Relaxed structures: Cs2RbAsF6

In Cs2RbAsF6, every Rb atom was replaced by Na or K. Each began in the structure of Cs2RbAsF6, and the atoms and the lattice relaxed within its symmetry.

Cs2RbAsF6 (Fm-3m), relaxed in PBEsol (VASP):
{"group": "Fm-3m", "cell": {"a": 9.388}, "sites": [["As", "4b", 0, 0, 0.5], ["Cs", "8c", 0.25, 0.25, 0.25], ["F", "24e", 0, 0, 0.281], ["Rb", "4a", 0, 0, 0]]}

Cs2RbAsF6 (Fm-3m), relaxed in vdW-DF3-opt1 (Quantum ESPRESSO):
{"group": "Fm-3m", "cell": {"a": 9.356}, "sites": [["As", "4b", 0, 0, 0.5], ["Cs", "8c", 0.25, 0.25, 0.25], ["F", "24e", 0, 0, 0.2796], ["Rb", "4a", 0, 0, 0]]}

Cs2RbAsF6 (Fm-3m), relaxed in N12-SX (VASP):
{"group": "Fm-3m", "cell": {"a": 9.46}, "sites": [["As", "4b", 0, 0, 0.5], ["Cs", "8c", 0.25, 0.25, 0.25], ["F", "24e", 0, 0, 0.2827], ["Rb", "4a", 0, 0, 0]]}

Cs2RbAsF6 (Fm-3m), relaxed in PBEsol+D3(BJ) (SIESTA):
{"group": "Fm-3m", "cell": {"a": 9.294}, "sites": [["As", "4b", 0, 0, 0.5], ["Cs", "8c", 0.25, 0.25, 0.25], ["F", "24e", 0, 0, 0.2777], ["Rb", "4a", 0, 0, 0]]}

Cs2NaAsF6 (Fm-3m), relaxed in PBEsol (VASP):
{"group": "Fm-3m", "cell": {"a": 8.846}, "sites": [["As", "4b", 0, 0, 0.5], ["Cs", "8c", 0.25, 0.25, 0.25], ["F", "24e", 0, 0, 0.2661], ["Na", "4a", 0, 0, 0]]}

Cs2NaAsF6 (Fm-3m), relaxed in vdW-DF3-opt1 (Quantum ESPRESSO):
{"group": "Fm-3m", "cell": {"a": 8.821}, "sites": [["As", "4b", 0, 0, 0.5], ["Cs", "8c", 0.25, 0.25, 0.25], ["F", "24e", 0, 0, 0.2644], ["Na", "4a", 0, 0, 0]]}

Cs2NaAsF6 (Fm-3m), relaxed in r2SCAN (VASP):
{"group": "Fm-3m", "cell": {"a": 8.853}, "sites": [["As", "4b", 0, 0, 0.5], ["Cs", "8c", 0.25, 0.25, 0.25], ["F", "24e", 0, 0, 0.2658], ["Na", "4a", 0, 0, 0]]}

Cs2NaAsF6 (Fm-3m), relaxed in N12-SX (VASP):
{"group": "Fm-3m", "cell": {"a": 8.916}, "sites": [["As", "4b", 0, 0, 0.5], ["Cs", "8c", 0.25, 0.25, 0.25], ["F", "24e", 0, 0, 0.2677], ["Na", "4a", 0, 0, 0]]}

Cs2KAsF6 (Fm-3m), relaxed in PBEsol (VASP):
{"group": "Fm-3m", "cell": {"a": 9.199}, "sites": [["As", "4b", 0, 0, 0.5], ["Cs", "8c", 0.25, 0.25, 0.25], ["F", "24e", 0, 0, 0.2762], ["K", "4a", 0, 0, 0]]}

Cs2KAsF6 (Fm-3m), relaxed in vdW-DF3-opt1 (Quantum ESPRESSO):
{"group": "Fm-3m", "cell": {"a": 9.156}, "sites": [["As", "4b", 0, 0, 0.5], ["Cs", "8c", 0.25, 0.25, 0.25], ["F", "24e", 0, 0, 0.2744], ["K", "4a", 0, 0, 0]]}

Cs2KAsF6 (Fm-3m), relaxed in r2SCAN (VASP):
{"group": "Fm-3m", "cell": {"a": 9.223}, "sites": [["As", "4b", 0, 0, 0.5], ["Cs", "8c", 0.25, 0.25, 0.25], ["F", "24e", 0, 0, 0.2767], ["K", "4a", 0, 0, 0]]}

Cs2KAsF6 (Fm-3m), relaxed in N12-SX (VASP):
{"group": "Fm-3m", "cell": {"a": 9.267}, "sites": [["As", "4b", 0, 0, 0.5], ["Cs", "8c", 0.25, 0.25, 0.25], ["F", "24e", 0, 0, 0.2778], ["K", "4a", 0, 0, 0]]}

Cs2KAsF6 (Fm-3m), relaxed in PBEsol+D3(BJ) (SIESTA):
{"group": "Fm-3m", "cell": {"a": 9.099}, "sites": [["As", "4b", 0, 0, 0.5], ["Cs", "8c", 0.25, 0.25, 0.25], ["F", "24e", 0, 0, 0.2727], ["K", "4a", 0, 0, 0]]}
